Relaxed structures: PbO2

In PbO2, every Pb atom was replaced by Si, Ge or Sn. Each began in the structure of PbO2, and the atoms and the lattice relaxed within its symmetry.

PbO2 (I4/m), relaxed in SOGGA (VASP):
{"group": "I4/m", "cell": {"a": 11.194, "c": 3.375}, "sites": [["O", "8h", 0.0416, 0.6601, 0], ["O", "8h", 0.1549, 0.2095, 0.5], ["Pb", "8h", 0.1512, 0.3349, 0]]}

SiO2 (I4/m), relaxed in HSE06 (our DFT code):
{"group": "I4/m", "cell": {"a": 9.183, "c": 2.662}, "sites": [["O", "8h", 0.042, 0.6622, 0], ["O", "8h", 0.1546, 0.2051, 0.5], ["Si", "8h", 0.1498, 0.3305, 0]]}

SiO2 (I4/m), relaxed in SOGGA (VASP):
{"group": "I4/m", "cell": {"a": 9.211, "c": 2.676}, "sites": [["O", "8h", 0.0419, 0.6622, 0], ["O", "8h", 0.1539, 0.204, 0.5], ["Si", "8h", 0.1498, 0.3305, 0]]}

GeO2 (I4/m), relaxed in HSE06 (our DFT code):
{"group": "I4/m", "cell": {"a": 9.749, "c": 2.858}, "sites": [["Ge", "8h", 0.1495, 0.3311, 0], ["O", "8h", 0.0422, 0.6617, 0], ["O", "8h", 0.1548, 0.2059, 0.5]]}

GeO2 (I4/m), relaxed in SOGGA (VASP):
{"group": "I4/m", "cell": {"a": 9.77, "c": 2.872}, "sites": [["Ge", "8h", 0.1497, 0.3311, 0], ["O", "8h", 0.0422, 0.6619, 0], ["O", "8h", 0.1536, 0.2043, 0.5]]}

SnO2 (I4/m), relaxed in HSE06 (our DFT code):
{"group": "I4/m", "cell": {"a": 10.646, "c": 3.181}, "sites": [["O", "8h", 0.0412, 0.66, 0], ["O", "8h", 0.1573, 0.2105, 0.5], ["Sn", "8h", 0.1505, 0.334, 0]]}

SnO2 (I4/m), relaxed in SOGGA (VASP):
{"group": "I4/m", "cell": {"a": 10.667, "c": 3.195}, "sites": [["O", "8h", 0.0413, 0.6602, 0], ["O", "8h", 0.1556, 0.2085, 0.5], ["Sn", "8h", 0.1508, 0.3338, 0]]}

SnO2 (I4/m), held on the lattice of PbO2, relaxed in HSE06 (our DFT code):
{"group": "I4/m", "cell": {"a": 11.167, "c": 3.349}, "sites": [["O", "8h", 0.038, 0.6606, 0], ["O", "8h", 0.1631, 0.2249, 0.5], ["Sn", "8h", 0.1519, 0.3377, 0]]}

SnO2 (I4/m), held on the lattice of PbO2, relaxed in r2SCAN (our DFT code):
{"group": "I4/m", "cell": {"a": 11.206, "c": 3.378}, "sites": [["O", "8h", 0.0376, 0.6605, 0], ["O", "8h", 0.163, 0.225, 0.5], ["Sn", "8h", 0.1521, 0.3379, 0]]}

SnO2 (I4/m), held on the lattice of PbO2, relaxed in SOGGA (VASP):
{"group": "I4/m", "cell": {"a": 11.194, "c": 3.375}, "sites": [["O", "8h", 0.0381, 0.6607, 0], ["O", "8h", 0.162, 0.2236, 0.5], ["Sn", "8h", 0.1524, 0.338, 0]]}
